Crystal record: Sc4Se3Te3 (C2)

Sc4Se3Te3 was modelled from Sb4Se3Te3 (C2; itself made from Sb2Te3 by substitution) by replacing Sb by Sc.

How was it computed?
We optimised the atoms and lattice with plane-wave PBEsol in VASP, keeping the symmetry. For comparison we relaxed it with the machine-learned potential PET-OMAD-S.

Computing times, on virtual CPUs of a shared server
Method | k-points | One run
PBEsol (VASP) | 4×4×4 | 4.2 min on 1 CPU
PET-OMAD-S | n/a | under 1 s on 1 CPU
One run is the wall time to compute the 10-atom cell from scratch, at fixed geometry with those k-points, plus any analysis of its bands, orbitals and charges, which differs between methods.

The cell's proportions changed by 26% as it relaxed. Spin-orbit coupling is left out of the properties listed below, though the crystal holds Te.

Where are the atoms?
Monoclinic, C2 (No. 5), with a = 11.516 Å, b = 6.762 Å, c = 6.953 Å, β = 111.0°
Se 4c (0.1840, 0.971, 0.220), 2a (0, 0.424, 0)
Sc 4c (0.3456, 0.178, 0.074), 4c (0.1617, 0.313, 0.398)
Te 4c (0.1544, 0.038, 0.713), 2b (0, 0.577, 1/2)

Sc has 3 Se at 2.65 to 2.83 and 3 Te at 2.84 to 2.94 Å.

What does the calculation predict?
Property | PBEsol | PET-OMAD-S
Band gap (eV) | 0.66 | n/a
Formation energy (eV/atom) | −1.305 | −1.314
Volume per atom (Å³) | 25.27 | 25.28
Bulk modulus (GPa) | n/a | 32
Harmonic-mean hole mass (m_e) | 0.37 | n/a

In PBEsol the gap is indirect; the valence edge is mainly Te p, Se p and Sc d; the conduction edge is mainly Sc d. GLLB-SC in the program GPAW has no result, as it didn't converge within the allowed steps.

What is known of its stability?
At 0 K, PET-OMAD-S finds a vibration that is very soft or unstable.